Relaxed structures: Ti2NbN3

Biaxial strain was applied to Ti2NbN3 in the (0001) plane. Positive strain is tensile. Indices refer to the conventional cell of the ordered crystal (P-3m1). On the cubic axes of the simpler crystal in which Ti and Nb aren't told apart, (0001) is of the type {111}. The atoms and the rest of the lattice relaxed, so that the only stress is the imposed one.

Ti2NbN3 (P-3m1), unstable to distortion according to a learned potential, relaxed in PBE (VASP):
{"group": "P-3m1", "cell": {"a": 3.035, "c": 7.522}, "sites": [["N", "1b", 0, 0, 0.5], ["N", "2d", "1/3", "2/3", 0.1784], ["Nb", "1a", 0, 0, 0], ["Ti", "2d", "1/3", "2/3", 0.6632]]}

Ti2NbN3 (P-3m1), -1.2% biaxial strain in the (0001) plane, relaxed in PBE (VASP):
{"group": "P-3m1", "cell": {"a": 2.998, "c": 7.614}, "sites": [["N", "1b", 0, 0, 0.5], ["N", "2d", "1/3", "2/3", 0.1795], ["Nb", "1a", 0, 0, 0], ["Ti", "2d", "1/3", "2/3", 0.6619]]}

Ti2NbN3 (P-3m1), +1.2% biaxial strain in the (0001) plane, relaxed in PBE (VASP):
{"group": "P-3m1", "cell": {"a": 3.071, "c": 7.434}, "sites": [["N", "1b", 0, 0, 0.5], ["N", "2d", "1/3", "2/3", 0.1774], ["Nb", "1a", 0, 0, 0], ["Ti", "2d", "1/3", "2/3", 0.6642]]}

Ti2NbN3 (P-3m1), +2.4% biaxial strain in the (0001) plane, relaxed in PBE (VASP):
{"group": "P-3m1", "cell": {"a": 3.108, "c": 7.362}, "sites": [["N", "1b", 0, 0, 0.5], ["N", "2d", "1/3", "2/3", 0.1764], ["Nb", "1a", 0, 0, 0], ["Ti", "2d", "1/3", "2/3", 0.6647]]}

Ti2NbN3 (P-3m1), +2.4% biaxial strain in the (0001) plane, other dimensions held, relaxed in PBE (VASP):
{"group": "P-3m1", "cell": {"a": 3.108, "c": 7.521}, "sites": [["N", "1b", 0, 0, 0.5], ["N", "2d", "1/3", "2/3", 0.1765], ["Nb", "1a", 0, 0, 0], ["Ti", "2d", "1/3", "2/3", 0.6645]]}
